Crystal record: HfZrMoSi2 (Cmmm)

HfZrMoSi2 was modelled from Hf2MoSi2 (P4/mbm) by replacing 50% of the Hf by Zr in an ordered pattern.

Method
We optimised the atoms and lattice with plane-wave r2SCAN in our DFT code, keeping the symmetry. For comparison we relaxed it with the hybrid HSE06 (our DFT code) and the machine-learned potential PET-MAD-S 1.6.

Computing times, on virtual CPUs of a shared AMD EPYC server
Method | k-points | One run
r2SCAN (our DFT code) | 5×5×9 | 63 s on 1 CPU
r2SCAN (VASP) | 5×5×9 | not given
OFR2 (VASP) | 5×5×9 | not given
r2SCAN+SOC (our DFT code) | 5×5×9 | 79 s on 2 CPUs
HISS (our DFT code) | 5×5×9 | 50 s on 6 CPUs
HSE06 (our DFT code) | 5×5×9 | 54 s on 6 CPUs
PET-MAD-S 1.6 | n/a | 1.1 s on 1 CPU
One run is the wall time to compute the 10-atom cell from scratch, at fixed geometry with those k-points, plus any analysis of its bands, orbitals and charges, which differs between methods.

HSE06 tends to make a metal's bands too wide and its moments too large, so a GGA is often nearer to measurement. The density of states is a broadened average over interpolated bands, and can be 20% or more from the value at the Fermi level itself.

Properties
Property | Method and value
Formation energy (eV/atom) | r2SCAN gives −0.830, HSE06 gives −0.872, PET-MAD-S 1.6 gives −0.866
Volume per atom (Å³) | r2SCAN gives 16.86, HSE06 gives 16.75, PET-MAD-S 1.6 gives 16.79
Bulk modulus (GPa) | r2SCAN gives 177, PET-MAD-S 1.6 gives 160
Density of states within 0.4 eV of E_F (states/eV per atom) | r2SCAN gives 0.35, HSE06 gives 0.27
Shear modulus (GPa) | r2SCAN gives 114, PET-MAD-S 1.6 gives 118
Debye temperature from elasticity (K) | r2SCAN gives 476, PET-MAD-S 1.6 gives 484

It has no band gap in r2SCAN, and the states at the Fermi level are mainly Mo d and Zr d. It has none in HISS or HSE06 either.

Stability
At 0 K, PBEsol in our DFT code finds no imaginary vibration at the zone centre, though HSE06 finds it unstable against strain.

Structure
The crystal is orthorhombic (Cmmm). Its primitive cell in POSCAR format:
HfZrMoSi2
1.0
6.6838 0.0084 0
0.0084 6.6838 0
0 0 3.7733
Si Mo Zr Hf
4 2 2 2
Direct
0.3735 0.8735 0.5
0.6265 0.1265 0.5
0.1284 0.3716 0.5
0.8716 0.6284 0.5
0 0 0.5
0.5 0.5 0.5
0.1751 0.6751 0
0.8249 0.3249 0
0.3256 0.1744 0
0.6744 0.8256 0